Relaxed structures: Si5C3Ge2

One point defect at a time was put into Si5C3Ge2: C vacancy (site 1 of 2); Si vacancy (site 2 of 3); C-on-Ge antisite. The perfect cell has 30 atoms. Its lattice was held, and the atoms relaxed.

A neutral C vacancy (site 1 of 2) in Si5C3Ge2 (C2), 30-atom cell, relaxed in PBEsol (GPAW):
29
Lattice="-5.2627 0 5.4126 5.3222 0 5.4714 -5.2924 7.2384 -0.0294" pbc="T T T"
Si -0.713 2.598 1.419
Ge -4.217 3.882 2.085
Ge 1.038 1.243 2.36
Si -2.596 5.518 2.409
Si -2.587 0.716 2.77
Ge -1.159 3.907 3.297
Ge -6.125 6.434 3.271
Si -4.601 2.664 4.056
Si -3.676 6.601 4.124
C -3.156 1.492 4.489
Si -6.878 4.889 4.969
Si -1.658 2.544 5.135
Si 3.677 0.22 5.162
C -0.035 6.293 5.434
C -0.072 1.605 5.494
C -5.347 3.763 5.454
Si -3.657 0.096 5.757
Si 1.574 2.475 5.754
Si -3.795 4.827 5.837
C -7.363 6.301 6.174
C -2.227 3.886 6.438
C 3.11 1.51 6.496
Si -0.627 0.274 6.643
Si -0.73 5.1 6.783
Ge -4.14 6.322 7.603
Si -2.687 3.079 8.188
Ge -1.074 1.455 8.652
Si -4.608 5.091 9.528
C -3.124 3.907 9.893

A neutral Si vacancy (site 2 of 3) in Si5C3Ge2 (C2), 30-atom cell, relaxed in PBEsol (GPAW):
29
Lattice="-5.2627 0 5.4126 5.3222 0 5.4714 -5.2924 7.2384 -0.0294" pbc="T T T"
Ge -4.283 3.962 2.023
Si -2.557 0.844 2.648
Si -2.653 5.479 2.739
Ge -1.243 3.612 3.229
Ge -6.496 6.282 3.282
Si 0.707 0.235 3.96
C -2.684 2.199 3.961
Si -4.5 2.802 3.984
C -3.19 6.253 4.439
Si 3.635 0.03 5.055
Si -6.892 4.893 5.151
C 0.063 1.391 5.401
C -5.243 3.858 5.396
C -0.272 6.149 5.423
Si -1.809 2.192 5.58
Si 1.653 2.463 5.803
Si -3.67 4.918 5.808
C 3.184 1.416 6.329
C -2.226 3.837 6.497
Si -5.822 2.502 6.638
C -6.964 6.052 6.663
Si -0.563 0.264 6.816
Si -0.825 5.074 6.775
Ge -3.891 1.219 7.232
Ge -4.074 6.245 7.748
Si -2.728 3.067 8.238
Ge -0.997 1.51 8.746
Si -4.691 5.028 9.687
C -3.143 3.88 9.979

A neutral C-on-Ge antisite in Si5C3Ge2 (C2), 30-atom cell, relaxed in PBEsol (GPAW):
30
Lattice="-5.2627 0 5.4126 5.3222 0 5.4714 -5.2924 7.2384 -0.0294" pbc="T T T"
Si -0.444 2.498 1.461
Ge -4.164 3.859 2.136
Si -2.6 5.505 2.684
Si -2.647 0.673 2.766
Ge -1.047 3.855 3.281
Ge -6.355 6.271 3.268
Si 0.759 0.386 3.814
Si -4.608 2.655 4.088
C -3.123 6.34 4.381
C -3.168 1.452 4.541
Si 3.7 0.073 5.119
Si -1.618 2.491 5.08
Si -6.916 4.863 5.07
C 0.088 1.438 5.326
C -5.26 3.803 5.488
C 0.02 6.281 5.53
Si -3.652 4.921 5.737
Si 1.729 2.467 5.806
Si -3.706 0.217 5.988
C -2.197 3.804 6.4
C -7.462 6.321 6.374
C 3.281 1.436 6.48
Si -0.615 0.217 6.681
Si -0.712 5.004 6.815
C -4.158 1.455 7.531
Ge -4.141 6.268 7.59
Si -2.815 2.861 8.053
Ge -1.069 1.432 8.661
Si -4.538 5.076 9.583
C -3.102 3.795 9.849
